LiTmMnO4 (P4/nmm)

The starting structure is that of NaGdTiO4 (P4/nmm), with Gd replaced by Tm, Ti replaced by Mn, and Na replaced by Li.

Method
VASP relaxed the atoms and the lattice in PBE+U, with PBE PAW potentials (Li_sv, O, Mn_pv, Tm_3), a 520 eV cutoff, Gaussian smearing of 0.05 eV, U = 3.9 eV on Mn d and 6×6×2 k-points along the computed cell's own vectors. r2SCAN was run once at that geometry, with no U, from the same starting spins. The spins are collinear and spin–orbit coupling is left out, so no moment has an orbital part. An atom's moment is the part within a sphere round it, so the atoms' moments needn't add up to the cell's. In a test, such moments on V to Ni lay typically 0.2 to 0.4 μB from measured ordered moments. In a test, a search of spin orders like the one below ended with antiparallel spins for three in four known antiferromagnets, and with parallel ones for seven in eight ferromagnets.

Computing times, on virtual CPUs of a shared Intel Xeon server
Method | k-points | Work | Runs | Total CPU time
PBE+U (VASP) | 6×6×2 | 1 cell of 14 atoms, relaxed | 6 | 1.7 h
r2SCAN (VASP) | 6×6×2 | 1 cell of 14 atoms, fixed geometry | 1 | 9.3 min
A total includes any relaxation, mostly from another method's geometry, and further runs for band edges, spin states, other properties or references, whose cells and meshes can differ.

A machine-learned potential finds that the relaxed structure, once disturbed, distorts and gains about 90 meV per atom or more. The 4f electrons of Tm are frozen in the core, as in Tm³⁺, so no computed moment includes theirs. By Hund's rules the free ion has 7 μB, from spin and orbit together, and a crystal's field can lower that. The PBE+U formation energy is against the pure elements, each relaxed by the same method but with no U on Mn. It includes the fitted corrections of Wang et al. (2021) that the Materials Project uses: −0.687 eV for each O and −1.668 eV for each Mn. In a test on known compounds, such values lay typically 0.05 eV per atom from measured enthalpies, and over 0.18 in one case of ten. It doesn't show whether the crystal is stable against other compounds.

Structure
The crystal is tetragonal, P4/nmm (No. 129, origin choice 1), with a = 3.662 Å, c = 11.903 Å. These and the sites are of the conventional cell, and the computed one has 14 atoms.

Element | Site | Position | Spin moment in PBE+U, without the 4f electrons of Tm (μB) | Spin moment in r2SCAN, without the 4f electrons of Tm (μB)
Li | 2c | 0, 1/2, 0.4330 | 0.00 | 0.00
O | 2c | 1/2, 0, 0.0712 | −0.03 | −0.02
O | 2c | 1/2, 0, 0.4124 | 0.06 | 0.14
O | 4f | 0, 0, 0.2315 | −0.03 | 0.02
Mn | 2c | 1/2, 0, 0.2647 | 2.93 | 2.72
Tm | 2c | 0, 1/2, 0.1117 | 0.02 | 0.02

Results
Net spin moment of the 14-atom cell, without the 4f electrons of Tm: PBE+U gives 6.00 μB, r2SCAN gives 6.00 μB
Formation energy: PBE+U gives −2.616 eV/atom
Volume: PBE+U gives 11.40 Å³ per atom

In PBE+U the state given has parallel spins, and a gap at the computed k-points. Its spins started with sizes of 5 μB on Mn. The crystal was first relaxed from a start with parallel spins, and two other patterns of signs were then tried at that geometry. The first state is the one given. The nearest other had antiparallel spins that cancel, and lay within 1 meV per atom of Mn of it, above or below. So small a difference leaves the true order open. The relaxation kept the symmetry of the atoms and their starting spins. Any distortions of under 0.02 Å were then averaged out.